Relaxed structures: Li2MgI4

In Li2MgI4, every Li atom was replaced by Na, K, Cu or Ag. Each began in the structure of Li2MgI4, and the atoms and the lattice relaxed within its symmetry.

Li2MgI4 (Cmmm), relaxed in PBEsol (GPAW):
{"group": "Cmmm", "cell": {"a": 8.404, "b": 11.835, "c": 4.157}, "sites": [["I", "4g", 0.2432, 0.5, 0], ["I", "4j", 0, 0.2543, 0.5], ["Li", "4e", 0.25, 0.25, 0], ["Mg", "2c", 0, 0.5, 0.5]]}

Li2MgI4 (Cmmm), relaxed in vdW-DF2 (SIESTA):
{"group": "Cmmm", "cell": {"a": 8.618, "b": 12.188, "c": 4.301}, "sites": [["I", "4g", 0.2451, 0.5, 0], ["I", "4j", 0, 0.2537, 0.5], ["Li", "4e", 0.25, 0.25, 0], ["Mg", "2c", 0, 0.5, 0.5]]}

Na2MgI4 (Cmmm), relaxed in r2SCAN (VASP):
{"group": "Cmmm", "cell": {"a": 9.183, "b": 12.7, "c": 4.349}, "sites": [["I", "4g", 0.2223, 0.5, 0], ["I", "4j", 0, 0.2675, 0.5], ["Mg", "2c", 0, 0.5, 0.5], ["Na", "4e", 0.25, 0.25, 0]]}

Na2MgI4 (Cmmm), relaxed in HSE06 (VASP):
{"group": "Cmmm", "cell": {"a": 9.327, "b": 12.803, "c": 4.345}, "sites": [["I", "4g", 0.2174, 0.5, 0], ["I", "4j", 0, 0.2704, 0.5], ["Mg", "2c", 0, 0.5, 0.5], ["Na", "4e", 0.25, 0.25, 0]]}

K2MgI4 (Cmmm), relaxed in r2SCAN (VASP):
{"group": "Cmmm", "cell": {"a": 10.502, "b": 13.801, "c": 4.482}, "sites": [["I", "4g", 0.1925, 0.5, 0], ["I", "4j", 0, 0.2868, 0.5], ["K", "4e", 0.25, 0.25, 0], ["Mg", "2c", 0, 0.5, 0.5]]}

K2MgI4 (Cmmm), relaxed in HSE06 (VASP):
{"group": "Cmmm", "cell": {"a": 10.582, "b": 13.865, "c": 4.49}, "sites": [["I", "4g", 0.1897, 0.5, 0], ["I", "4j", 0, 0.2889, 0.5], ["K", "4e", 0.25, 0.25, 0], ["Mg", "2c", 0, 0.5, 0.5]]}

Cu2MgI4 (Cmmm), unstable to distortion according to a learned potential, relaxed in r2SCAN (VASP):
{"group": "Cmmm", "cell": {"a": 8.201, "b": 11.599, "c": 4.1}, "sites": [["Cu", "4e", 0.25, 0.25, 0], ["I", "4g", 0.2492, 0.5, 0], ["I", "4j", 0, 0.2512, 0.5], ["Mg", "2c", 0, 0.5, 0.5]]}

Cu2MgI4 (Cmmm), unstable to distortion according to a learned potential, relaxed in HSE06 (VASP):
{"group": "Cmmm", "cell": {"a": 8.24, "b": 11.691, "c": 4.097}, "sites": [["Cu", "4e", 0.25, 0.25, 0], ["I", "4g", 0.2471, 0.5, 0], ["I", "4j", 0, 0.2529, 0.5], ["Mg", "2c", 0, 0.5, 0.5]]}

Ag2MgI4 (Cmmm), relaxed in r2SCAN (VASP):
{"group": "Cmmm", "cell": {"a": 8.719, "b": 12.182, "c": 4.255}, "sites": [["Ag", "4e", 0.25, 0.25, 0], ["I", "4g", 0.2354, 0.5, 0], ["I", "4j", 0, 0.2585, 0.5], ["Mg", "2c", 0, 0.5, 0.5]]}

Ag2MgI4 (Cmmm), relaxed in HSE06 (VASP):
{"group": "Cmmm", "cell": {"a": 8.804, "b": 12.245, "c": 4.248}, "sites": [["Ag", "4e", 0.25, 0.25, 0], ["I", "4g", 0.2315, 0.5, 0], ["I", "4j", 0, 0.2608, 0.5], ["Mg", "2c", 0, 0.5, 0.5]]}

Ag2MgI4 (Cmmm), relaxed in vdW-DF2 (SIESTA):
{"group": "Cmmm", "cell": {"a": 8.878, "b": 12.539, "c": 4.394}, "sites": [["Ag", "4e", 0.25, 0.25, 0], ["I", "4g", 0.2395, 0.5, 0], ["I", "4j", 0, 0.2594, 0.5], ["Mg", "2c", 0, 0.5, 0.5]]}
